Co4NiCu2 (R-3m)

The starting structure is that of Co (Fm-3m), with 2/7 of the Co replaced by Cu and 1/7 of the Co replaced by Ni in one ordered arrangement.

PBEsol: plane-wave DFT (our DFT code), gave the structure
PET-OMat-S: machine-learned potential, relaxed for itself
r2SCAN: meta-GGA DFT (VASP), at the PBEsol geometry
mTASK: meta-GGA DFT (VASP), at the PBEsol geometry

Computing times, on virtual CPUs of a shared AMD EPYC server
Method | k-points | One run
PBEsol (our DFT code) | 16×16×16 | 2.4 min on 6 CPUs
r2SCAN (VASP) | 16×16×16 | not given
mTASK (VASP) | 16×16×16 | not given
PET-OMat-S | n/a | under 1 s on 1 CPU
One run is the wall time to compute the 7-atom cell from scratch, at fixed geometry with those k-points, plus any analysis of its bands, orbitals and charges, which differs between methods.

mTASK is a more strongly nonlocal form of the meta-GGA TASK, made for the gaps of low-dimensional materials. The density of states is a broadened average over interpolated bands, and can be 20% or more from the value at the Fermi level itself. Bulk Co4NiCu2 was computed with parallel spins. At its relaxed geometry under PBEsol, one antiparallel start ends within 15 meV per magnetic atom, so the true order is left open.

data_Co4NiCu2
_symmetry_space_group_name_H-M 'R-3m'
_symmetry_Int_Tables_number 166
_cell_length_a 2.462
_cell_length_b 2.462
_cell_length_c 42.54
_cell_angle_alpha 90
_cell_angle_beta 90
_cell_angle_gamma 120
loop_
_atom_site_label
_atom_site_fract_x
_atom_site_fract_y
_atom_site_fract_z
Co1 0 0 0.1428
Co2 0 0 0.4304
Ni1 0 0 0
Cu1 0 0 0.2854

At 0 K, PBEsol finds no imaginary vibration at the zone centre. In PBEsol it is unstable against its elements.

Property | PBEsol | PET-OMat-S | r2SCAN | mTASK
Formation energy (eV/atom) | 0.042 | 0.042 | n/a | n/a
Spin moment per atom (μB) | 0.92 | n/a | 1.08 | 1.15
Volume per atom (Å³) | 10.63 | 11.08 | n/a | n/a
Bulk modulus (GPa) | 218 | 177 | n/a | n/a
Density of states at E_F (states/eV per atom) | 0.86 | n/a | 0.65 | 0.61
Shear modulus (GPa) | 97 | 82 | n/a | n/a

It has no band gap in PBEsol, and the states at the Fermi level are mainly Co d and Ni d.